Monoclinic AgTeI from first principles

The starting structure is a calculated one from the Alexandria database (agm002072419).

Method
Structure relaxed by r2SCAN in our DFT code. Also run on that structure: the hybrid HSE06 (our DFT code) and the hybrid HISS+SOC (our DFT code). Relaxed separately: PBEsol (our DFT code).

Computing times, on virtual CPUs of a shared Intel Xeon server
Method | k-points | One run
r2SCAN (our DFT code) | 6×6×6 | 2.7 min on 2 CPUs
r2SCAN (GPAW) | 6×6×6 | not given
PBEsol (our DFT code) | 6×6×6 | 3.2 min on 2 CPUs
LAK (VASP) | 6×6×6 | not given
TM (VASP) | 6×6×6 | not given
HSE06 (our DFT code) | 4×4×4 | 2.4 min on 2 CPUs
HISS+SOC (our DFT code) | 4×4×4 | 6.7 min on 8 CPUs
One run is the wall time to compute the 6-atom cell from scratch, at fixed geometry with those k-points, plus any analysis of its bands, orbitals and charges, which differs between methods. Semilocal runs correct the energies, forces and stresses of HSE06 (our DFT code) and HISS+SOC (our DFT code) for a coarse k-mesh, and a single run's time leaves them out.

The formation energy's elemental references include the I2 molecule. HISS is a doubly range-separated hybrid on PBE, with exact exchange only at middle range. The HSE06 k-mesh is coarse, which can put its gap about 0.1 eV off.

Structure
The crystal is monoclinic (C2/m). Its primitive cell in fractional coordinates:
a, b, c = 4.246, 6.915, 7.763 Å; α, β, γ = 68.2°, 105.87°, 107.88°
Ag 0.86 0.7945 0.9256
Ag 0.14 0.2055 0.0744
Te 0.8368 0.0926 0.5811
Te 0.1632 0.9074 0.4189
I 0.5908 0.3673 0.8142
I 0.4092 0.6327 0.1858

Ag has 3 I at 2.85 to 3.17 and 1 Te at 2.70 Å.

Properties
Property | Method and value
Band gap (eV) | r2SCAN gives 0.57, HSE06 gives 1.01, PBEsol gives 0.55, HISS+SOC gives 1.11
Formation energy (eV/atom) | r2SCAN gives −0.267, PBEsol gives −0.219
Volume per atom (Å³) | r2SCAN gives 33.02, PBEsol gives 30.71
Bulk modulus (GPa) | PBEsol gives 25
Harmonic-mean electron mass (m_e) | PBEsol gives 0.200
Harmonic-mean hole mass (m_e) | r2SCAN gives 1.88, HSE06 gives 1.76
Shear modulus (GPa) | PBEsol gives 12
Debye temperature from elasticity (K) | PBEsol gives 146
Highest TO phonon at Γ (cm⁻¹) | PBEsol gives 169

In r2SCAN the gap is indirect; the valence edge is mainly Te p and I p; the conduction edge is mainly Te p.

Stability
At 0 K, PBEsol finds no imaginary vibration at the zone centre.